Computed properties of Ba4Mg4Si3Ge (Pm)

This crystal was built from BaMgSi (Pnma) by replacing 25% of the Si by Ge in an ordered pattern.

How was it computed?
VASP relaxed the cell in r2SCAN, with PBE PAW potentials (Mg, Si, Ge_d, Ba_sv_GW), a 520 eV cutoff, Gaussian smearing of 0.02 eV. That geometry also served for the hybrid HSE06 (VASP). A copy was also relaxed with PBEsol (GPAW) and the machine-learned potential MACE-MPA-0.

Computing times, on virtual CPUs of a shared Intel Xeon server
Method | k-points | One run
r2SCAN (VASP) | 3×5×3 | not given
PBEsol (GPAW) | 3×5×3 | 3.6 min on 2 CPUs
HSE06 (VASP) | 2×3×2 | not given
MACE-MPA-0 | n/a | under 1 s on 1 CPU
One run is the wall time to compute the 12-atom cell from scratch, at fixed geometry with those k-points, plus any analysis of its bands, orbitals and charges, which differs between methods.

Where are the atoms?
The crystal is monoclinic (Pm). Its primitive cell in POSCAR format:
Ba4Mg4Si3Ge
1.0
8.2235 0 0.0165
0 4.7897 0
0.0174 0 8.5054
Mg Ge Si Ba
4 1 3 4
Direct
0.6401 0.25 0.0649
0.3589 0.75 0.933
0.8589 0.75 0.5695
0.1426 0.25 0.4326
0.7979 0.25 0.3929
0.2013 0.75 0.6072
0.7014 0.75 0.8925
0.2988 0.25 0.1071
0.5117 0.25 0.6805
0.488 0.75 0.3188
0.9872 0.75 0.1804
0.0132 0.25 0.8205

What does the calculation predict?
Property | r2SCAN | HSE06 | PBEsol | MACE-MPA-0
Band gap (eV) | 0.29 | 0.39 | n/a | n/a
Formation energy (eV/atom) | −0.464 | n/a | −0.415 | −0.383
Volume per atom (Å³) | 27.92 | n/a | 27.03 | 28.34
Bulk modulus (GPa) | 35 | n/a | 38 | 36
Shear modulus (GPa) | 23 | n/a | 25 | 18
Debye temperature from elasticity (K) | 259 | n/a | 269 | 233

The r2SCAN gap is so narrow that the bands may be crossed or inverted.

What is known of its stability?
At 0 K, PBEsol finds no imaginary vibration at the zone centre.